Relaxed structures: Mg3ZnO4

A uniaxial stress strained Mg3ZnO4 along [0001]. Positive strain is tensile. The atoms and the rest of the lattice relaxed, so that the only stress is the imposed one.

Mg3ZnO4 (P3m1), relaxed in BLYP (SIESTA):
{"group": "P3m1", "cell": {"a": 3.312, "c": 10.637}, "sites": [["Mg", "1a", 0, 0, 0.2219], ["Mg", "1b", "1/3", "2/3", 0.9703], ["Mg", "1c", "2/3", "1/3", 0.4704], ["O", "1a", 0, 0, 0.031], ["O", "1a", 0, 0, 0.5267], ["O", "1b", "1/3", "2/3", 0.7809], ["O", "1c", "2/3", "1/3", 0.2813], ["Zn", "1a", 0, 0, 0.7176]]}

Mg3ZnO4 (P3m1), -2% uniaxial strain along [0001], relaxed in r2SCAN (VASP):
{"group": "P3m1", "cell": {"a": 3.257, "c": 10.201}, "sites": [["Mg", "1a", 0, 0, 0.2232], ["Mg", "1b", "1/3", "2/3", 0.9716], ["Mg", "1c", "2/3", "1/3", 0.4715], ["O", "1a", 0, 0, 0.0296], ["O", "1a", 0, 0, 0.5253], ["O", "1b", "1/3", "2/3", 0.7795], ["O", "1c", "2/3", "1/3", 0.2797], ["Zn", "1a", 0, 0, 0.7194]]}

Mg3ZnO4 (P3m1), -2% uniaxial strain along [0001], relaxed in PBEsol (Quantum ESPRESSO):
{"group": "P3m1", "cell": {"a": 3.265, "c": 10.208}, "sites": [["Mg", "1a", 0, 0, 0.2236], ["Mg", "1b", "1/3", "2/3", 0.9712], ["Mg", "1c", "2/3", "1/3", 0.4724], ["O", "1a", 0, 0, 0.0294], ["O", "1a", 0, 0, 0.5258], ["O", "1b", "1/3", "2/3", 0.7783], ["O", "1c", "2/3", "1/3", 0.2801], ["Zn", "1a", 0, 0, 0.7192]]}

Mg3ZnO4 (P3m1), -2% uniaxial strain along [0001], relaxed in BLYP (SIESTA):
{"group": "P3m1", "cell": {"a": 3.327, "c": 10.425}, "sites": [["Mg", "1a", 0, 0, 0.2231], ["Mg", "1b", "1/3", "2/3", 0.9713], ["Mg", "1c", "2/3", "1/3", 0.4716], ["O", "1a", 0, 0, 0.0297], ["O", "1a", 0, 0, 0.5253], ["O", "1b", "1/3", "2/3", 0.7796], ["O", "1c", "2/3", "1/3", 0.28], ["Zn", "1a", 0, 0, 0.7194]]}

Mg3ZnO4 (P3m1), -1% uniaxial strain along [0001], relaxed in r2SCAN (VASP):
{"group": "P3m1", "cell": {"a": 3.248, "c": 10.305}, "sites": [["Mg", "1a", 0, 0, 0.2223], ["Mg", "1b", "1/3", "2/3", 0.9709], ["Mg", "1c", "2/3", "1/3", 0.4708], ["O", "1a", 0, 0, 0.0303], ["O", "1a", 0, 0, 0.5262], ["O", "1b", "1/3", "2/3", 0.7803], ["O", "1c", "2/3", "1/3", 0.2804], ["Zn", "1a", 0, 0, 0.7187]]}

Mg3ZnO4 (P3m1), -1% uniaxial strain along [0001], relaxed in PBEsol (Quantum ESPRESSO):
{"group": "P3m1", "cell": {"a": 3.256, "c": 10.312}, "sites": [["Mg", "1a", 0, 0, 0.2227], ["Mg", "1b", "1/3", "2/3", 0.9705], ["Mg", "1c", "2/3", "1/3", 0.4717], ["O", "1a", 0, 0, 0.0301], ["O", "1a", 0, 0, 0.5267], ["O", "1b", "1/3", "2/3", 0.7792], ["O", "1c", "2/3", "1/3", 0.2808], ["Zn", "1a", 0, 0, 0.7183]]}

Mg3ZnO4 (P3m1), -1% uniaxial strain along [0001], relaxed in BLYP (SIESTA):
{"group": "P3m1", "cell": {"a": 3.319, "c": 10.531}, "sites": [["Mg", "1a", 0, 0, 0.2224], ["Mg", "1b", "1/3", "2/3", 0.9709], ["Mg", "1c", "2/3", "1/3", 0.4709], ["O", "1a", 0, 0, 0.0304], ["O", "1a", 0, 0, 0.526], ["O", "1b", "1/3", "2/3", 0.7803], ["O", "1c", "2/3", "1/3", 0.2806], ["Zn", "1a", 0, 0, 0.7185]]}

Mg3ZnO4 (P3m1), +1% uniaxial strain along [0001], relaxed in r2SCAN (VASP):
{"group": "P3m1", "cell": {"a": 3.231, "c": 10.513}, "sites": [["Mg", "1a", 0, 0, 0.2208], ["Mg", "1b", "1/3", "2/3", 0.9698], ["Mg", "1c", "2/3", "1/3", 0.4696], ["O", "1a", 0, 0, 0.0316], ["O", "1a", 0, 0, 0.5277], ["O", "1b", "1/3", "2/3", 0.7818], ["O", "1c", "2/3", "1/3", 0.2817], ["Zn", "1a", 0, 0, 0.7168]]}

Mg3ZnO4 (P3m1), +1% uniaxial strain along [0001], relaxed in PBEsol (Quantum ESPRESSO):
{"group": "P3m1", "cell": {"a": 3.238, "c": 10.52}, "sites": [["Mg", "1a", 0, 0, 0.2211], ["Mg", "1b", "1/3", "2/3", 0.9693], ["Mg", "1c", "2/3", "1/3", 0.4704], ["O", "1a", 0, 0, 0.0314], ["O", "1a", 0, 0, 0.5284], ["O", "1b", "1/3", "2/3", 0.7806], ["O", "1c", "2/3", "1/3", 0.2821], ["Zn", "1a", 0, 0, 0.7167]]}

Mg3ZnO4 (P3m1), +1% uniaxial strain along [0001], relaxed in BLYP (SIESTA):
{"group": "P3m1", "cell": {"a": 3.304, "c": 10.744}, "sites": [["Mg", "1a", 0, 0, 0.2211], ["Mg", "1b", "1/3", "2/3", 0.9697], ["Mg", "1c", "2/3", "1/3", 0.4699], ["O", "1a", 0, 0, 0.0315], ["O", "1a", 0, 0, 0.5274], ["O", "1b", "1/3", "2/3", 0.7815], ["O", "1c", "2/3", "1/3", 0.2818], ["Zn", "1a", 0, 0, 0.717]]}

Mg3ZnO4 (P3m1), +2% uniaxial strain along [0001], relaxed in r2SCAN (VASP):
{"group": "P3m1", "cell": {"a": 3.223, "c": 10.617}, "sites": [["Mg", "1a", 0, 0, 0.2201], ["Mg", "1b", "1/3", "2/3", 0.9692], ["Mg", "1c", "2/3", "1/3", 0.469], ["O", "1a", 0, 0, 0.0321], ["O", "1a", 0, 0, 0.5286], ["O", "1b", "1/3", "2/3", 0.7825], ["O", "1c", "2/3", "1/3", 0.2822], ["Zn", "1a", 0, 0, 0.7164]]}

Mg3ZnO4 (P3m1), +2% uniaxial strain along [0001], relaxed in PBEsol (Quantum ESPRESSO):
{"group": "P3m1", "cell": {"a": 3.23, "c": 10.624}, "sites": [["Mg", "1a", 0, 0, 0.2204], ["Mg", "1b", "1/3", "2/3", 0.9687], ["Mg", "1c", "2/3", "1/3", 0.4698], ["O", "1a", 0, 0, 0.032], ["O", "1a", 0, 0, 0.5291], ["O", "1b", "1/3", "2/3", 0.7813], ["O", "1c", "2/3", "1/3", 0.2827], ["Zn", "1a", 0, 0, 0.716]]}

Mg3ZnO4 (P3m1), +2% uniaxial strain along [0001], relaxed in BLYP (SIESTA):
{"group": "P3m1", "cell": {"a": 3.298, "c": 10.85}, "sites": [["Mg", "1a", 0, 0, 0.2205], ["Mg", "1b", "1/3", "2/3", 0.9693], ["Mg", "1c", "2/3", "1/3", 0.4692], ["O", "1a", 0, 0, 0.032], ["O", "1a", 0, 0, 0.5281], ["O", "1b", "1/3", "2/3", 0.7822], ["O", "1c", "2/3", "1/3", 0.2822], ["Zn", "1a", 0, 0, 0.7165]]}

Mg3ZnO4 (P3m1), +2% uniaxial strain along [0001], other dimensions held, relaxed in r2SCAN (VASP):
{"group": "P3m1", "cell": {"a": 3.239, "c": 10.617}, "sites": [["Mg", "1a", 0, 0, 0.2204], ["Mg", "1b", "1/3", "2/3", 0.9693], ["Mg", "1c", "2/3", "1/3", 0.4693], ["O", "1a", 0, 0, 0.0318], ["O", "1a", 0, 0, 0.5283], ["O", "1b", "1/3", "2/3", 0.7821], ["O", "1c", "2/3", "1/3", 0.282], ["Zn", "1a", 0, 0, 0.7167]]}

Mg3ZnO4 (P3m1), +2% uniaxial strain along [0001], other dimensions held, relaxed in PBEsol (Quantum ESPRESSO):
{"group": "P3m1", "cell": {"a": 3.247, "c": 10.624}, "sites": [["Mg", "1a", 0, 0, 0.2207], ["Mg", "1b", "1/3", "2/3", 0.9689], ["Mg", "1c", "2/3", "1/3", 0.4702], ["O", "1a", 0, 0, 0.0317], ["O", "1a", 0, 0, 0.5289], ["O", "1b", "1/3", "2/3", 0.7809], ["O", "1c", "2/3", "1/3", 0.2825], ["Zn", "1a", 0, 0, 0.7163]]}

Mg3ZnO4 (P3m1), +2% uniaxial strain along [0001], other dimensions held, relaxed in BLYP (SIESTA):
{"group": "P3m1", "cell": {"a": 3.312, "c": 10.85}, "sites": [["Mg", "1a", 0, 0, 0.2207], ["Mg", "1b", "1/3", "2/3", 0.9694], ["Mg", "1c", "2/3", "1/3", 0.4695], ["O", "1a", 0, 0, 0.0318], ["O", "1a", 0, 0, 0.5279], ["O", "1b", "1/3", "2/3", 0.7819], ["O", "1c", "2/3", "1/3", 0.2821], ["Zn", "1a", 0, 0, 0.7166]]}
